Relaxed structures: Ca3Hf2Se7

In Ca3Hf2Se7, every Se atom was replaced by S or Te. Each began in the structure of Ca3Hf2Se7, and the atoms and the lattice relaxed within its symmetry.

Ca3Hf2Se7 (I4/mmm), unstable to distortion according to a learned potential, relaxed in r2SCAN (VASP):
{"group": "I4/mmm", "cell": {"a": 5.147, "c": 24.818}, "sites": [["Ca", "2a", 0, 0, 0], ["Ca", "4e", 0, 0, 0.1756], ["Hf", "4e", 0, 0, 0.3911], ["Se", "2b", 0, 0, 0.5], ["Se", "4e", 0, 0, 0.2896], ["Se", "8g", 0, 0.5, 0.1]]}

Ca3Hf2S7 (I4/mmm), unstable to distortion according to a learned potential, relaxed in PBEsol (VASP):
{"group": "I4/mmm", "cell": {"a": 4.874, "c": 23.566}, "sites": [["Ca", "2a", 0, 0, 0], ["Ca", "4e", 0, 0, 0.177], ["Hf", "4e", 0, 0, 0.3927], ["S", "2b", 0, 0, 0.5], ["S", "4e", 0, 0, 0.2906], ["S", "8g", 0, 0.5, 0.0998]]}

Ca3Hf2Te7 (I4/mmm), unstable to distortion according to a learned potential, relaxed in PBEsol (VASP):
{"group": "I4/mmm", "cell": {"a": 5.495, "c": 25.806}, "sites": [["Ca", "2a", 0, 0, 0], ["Ca", "4e", 0, 0, 0.1625], ["Hf", "4e", 0, 0, 0.3836], ["Te", "2b", 0, 0, 0.5], ["Te", "4e", 0, 0, 0.2811], ["Te", "8g", 0, 0.5, 0.0935]]}

Ca3Hf2S7 (I4/mmm), held on the lattice of Ca3Hf2Se7, relaxed in r2SCAN (VASP):
{"group": "I4/mmm", "cell": {"a": 5.147, "c": 24.816}, "sites": [["Ca", "2a", 0, 0, 0], ["Ca", "4e", 0, 0, 0.1796], ["Hf", "4e", 0, 0, 0.3938], ["S", "2b", 0, 0, 0.5], ["S", "4e", 0, 0, 0.2949], ["S", "8g", 0, 0.5, 0.1023]]}

Ca3Hf2S7 (I4/mmm), held on the lattice of Ca3Hf2Se7, relaxed in PBEsol (VASP):
{"group": "I4/mmm", "cell": {"a": 5.106, "c": 24.451}, "sites": [["Ca", "2a", 0, 0, 0], ["Ca", "4e", 0, 0, 0.1788], ["Hf", "4e", 0, 0, 0.3937], ["S", "2b", 0, 0, 0.5], ["S", "4e", 0, 0, 0.2938], ["S", "8g", 0, 0.5, 0.102]]}
